Relaxed structures: HfZr3O8

Biaxial strain was applied to HfZr3O8 in the (100) plane. Positive strain is tensile. Indices refer to the conventional cell of the ordered crystal (C222). On the tetragonal axes of the simpler crystal in which Zr and Hf aren't told apart, (100) is of the type {110}. The atoms and the rest of the lattice relaxed, so that the only stress is the imposed one.

HfZr3O8 (C222), relaxed in LDA (VASP):
{"group": "C222", "cell": {"a": 5.612, "b": 10.55, "c": 5.613}, "sites": [["Hf", "2a", 0, 0, 0], ["O", "4g", 0, 0.1997, 0], ["O", "4h", 0, 0.2986, 0.5], ["O", "8l", 0.249, 0.0475, 0.2485], ["Zr", "2c", 0, 0.5, 0.5], ["Zr", "4k", 0.25, 0.25, 0.2494]]}

HfZr3O8 (C222), -1.5% biaxial strain in the (100) plane, relaxed in LDA (VASP):
{"group": "C222", "cell": {"a": 5.721, "b": 10.392, "c": 5.529}, "sites": [["Hf", "2a", 0, 0, 0], ["O", "4g", 0, 0.2015, 0], ["O", "4h", 0, 0.2968, 0.5], ["O", "8l", 0.2489, 0.0458, 0.2487], ["Zr", "2c", 0, 0.5, 0.5], ["Zr", "4k", 0.25, 0.25, 0.2494]]}

HfZr3O8 (C222), -1.5% biaxial strain in the (100) plane, relaxed in PBE (CP2K):
{"group": "C222", "cell": {"a": 5.797, "b": 10.617, "c": 5.604}, "sites": [["Hf", "2a", 0, 0, 0], ["O", "4g", 0, 0.1997, 0], ["O", "4h", 0, 0.298, 0.5], ["O", "8l", 0.2483, 0.0464, 0.2479], ["Zr", "2c", 0, 0.5, 0.5], ["Zr", "4k", 0.25, 0.25, 0.249]]}

HfZr3O8 (C222), +1.5% biaxial strain in the (100) plane, relaxed in LDA (VASP):
{"group": "C222", "cell": {"a": 5.503, "b": 10.708, "c": 5.697}, "sites": [["Hf", "2a", 0, 0, 0], ["O", "4g", 0, 0.1981, 0], ["O", "4h", 0, 0.3002, 0.5], ["O", "8l", 0.2492, 0.0492, 0.2484], ["Zr", "2c", 0, 0.5, 0.5], ["Zr", "4k", 0.25, 0.25, 0.2494]]}

HfZr3O8 (C222), +1.5% biaxial strain in the (100) plane, relaxed in PBE (CP2K):
{"group": "C222", "cell": {"a": 5.579, "b": 10.941, "c": 5.774}, "sites": [["Hf", "2a", 0, 0, 0], ["O", "4g", 0, 0.1966, 0], ["O", "4h", 0, 0.3011, 0.5], ["O", "8l", 0.2486, 0.0495, 0.2477], ["Zr", "2c", 0, 0.5, 0.5], ["Zr", "4k", 0.25, 0.25, 0.2491]]}

HfZr3O8 (C222), +3% biaxial strain in the (100) plane, relaxed in LDA (VASP):
{"group": "C222", "cell": {"a": 5.392, "b": 10.867, "c": 5.781}, "sites": [["Hf", "2a", 0, 0, 0], ["O", "4g", 0, 0.1965, 0], ["O", "4h", 0, 0.3018, 0.5], ["O", "8l", 0.2493, 0.0507, 0.2483], ["Zr", "2c", 0, 0.5, 0.5], ["Zr", "4k", 0.25, 0.25, 0.2494]]}

HfZr3O8 (C222), +3% biaxial strain in the (100) plane, relaxed in PBE (CP2K):
{"group": "C222", "cell": {"a": 5.47, "b": 11.102, "c": 5.86}, "sites": [["Hf", "2a", 0, 0, 0], ["O", "4g", 0, 0.1952, 0], ["O", "4h", 0, 0.3026, 0.5], ["O", "8l", 0.2487, 0.0509, 0.2477], ["Zr", "2c", 0, 0.5, 0.5], ["Zr", "4k", 0.25, 0.25, 0.2491]]}

HfZr3O8 (C222), +3% biaxial strain in the (100) plane, other dimensions held, relaxed in LDA (VASP):
{"group": "C222", "cell": {"a": 5.612, "b": 10.867, "c": 5.781}, "sites": [["Hf", "2a", 0, 0, 0], ["O", "4g", 0, 0.1972, 0], ["O", "4h", 0, 0.3012, 0.5], ["O", "8l", 0.249, 0.05, 0.2483], ["Zr", "2c", 0, 0.5, 0.5], ["Zr", "4k", 0.25, 0.25, 0.2494]]}

HfZr3O8 (C222), +3% biaxial strain in the (100) plane, other dimensions held, relaxed in PBE (CP2K):
{"group": "C222", "cell": {"a": 5.688, "b": 11.102, "c": 5.86}, "sites": [["Hf", "2a", 0, 0, 0], ["O", "4g", 0, 0.1957, 0], ["O", "4h", 0, 0.3021, 0.5], ["O", "8l", 0.2485, 0.0504, 0.2477], ["Zr", "2c", 0, 0.5, 0.5], ["Zr", "4k", 0.25, 0.25, 0.2491]]}
